Relaxed structures: SrTe

In SrTe, every Sr atom was replaced by Ca, Ba or Pb. Each began in the structure of SrTe, and the atoms and the lattice relaxed within its symmetry.

CaTe (Fm-3m), relaxed in PBE (VASP):
{"group": "Fm-3m", "cell": {"a": 6.399}, "sites": [["Ca", "4a", 0, 0, 0], ["Te", "4b", 0, 0, 0.5]]}

BaTe (Fm-3m), relaxed in PBE (VASP):
{"group": "Fm-3m", "cell": {"a": 7.064}, "sites": [["Ba", "4a", 0, 0, 0], ["Te", "4b", 0, 0, 0.5]]}

PbTe (Fm-3m), relaxed in PBE (VASP):
{"group": "Fm-3m", "cell": {"a": 6.567}, "sites": [["Pb", "4a", 0, 0, 0], ["Te", "4b", 0, 0, 0.5]]}

BaTe (Fm-3m), held on the lattice of SrTe, relaxed in PBE (VASP):
{"group": "Fm-3m", "cell": {"a": 6.725}, "sites": [["Ba", "4a", 0, 0, 0], ["Te", "4b", 0, 0, 0.5]]}

BaTe (Fm-3m), held on the lattice of SrTe, relaxed in PBEsol (ABINIT):
{"group": "Fm-3m", "cell": {"a": 6.606}, "sites": [["Ba", "4a", 0, 0, 0], ["Te", "4b", 0, 0, 0.5]]}

BaTe (Fm-3m), held on the lattice of SrTe, relaxed in r2SCAN (GPAW):
{"group": "Fm-3m", "cell": {"a": 6.708}, "sites": [["Ba", "4a", 0, 0, 0], ["Te", "4b", 0, 0, 0.5]]}
